Relaxed structures from a DFT study of β-Ga2O3 (C2/m) with Ta on 8.33% of the Ga sites (3.2×10²¹ cm⁻³); periodic array of neutral dopants, site beside 6 O, at the undoped r2SCAN lattice

They can include metastable forms, forms that only their symmetry keeps from distorting, and reference structures, such as a clean host or a free molecule. Many lattices were held, and may come from another functional.

A doped cell (11 Ga, 18 O and 1 Ta atoms, net moment 1.2 μB), relaxed in r2SCAN on the undoped crystal's lattice:
30
Lattice="-1.3886 0 5.6408 6.1282 4.5596 0.0024 -6.1282 4.5596 -0.0024" pbc="T T T"
O -4.098 4.548 0.317
O 2.03 6.092 0.32
O 2.018 3.04 0.36
Ga -2.197 1.582 1.03
Ga -2.197 4.498 1.03
Ta -2.19 7.599 1.093
O -0.293 1.516 1.4
O -0.293 4.564 1.4
O -0.237 7.599 1.375
Ga 0.684 3.04 1.702
Ga -5.356 4.595 1.665
Ga 0.772 6.044 1.668
O -2.598 3.04 2.211
O 3.523 4.663 2.237
O -2.605 5.976 2.235
O -4.934 4.547 3.436
O 1.194 6.092 3.438
O 1.235 3.04 3.467
Ga -2.093 3.04 3.974
Ga 4.031 4.588 4.009
Ga -2.098 6.051 4.006
O -1.12 7.599 4.231
O -1.079 1.532 4.269
O -1.079 4.547 4.269
Ga 0.809 1.495 4.572
Ga 0.809 4.585 4.572
Ga 0.803 7.599 4.585
O -3.416 3.04 5.287
O 2.706 4.641 5.321
O -3.422 5.998 5.319
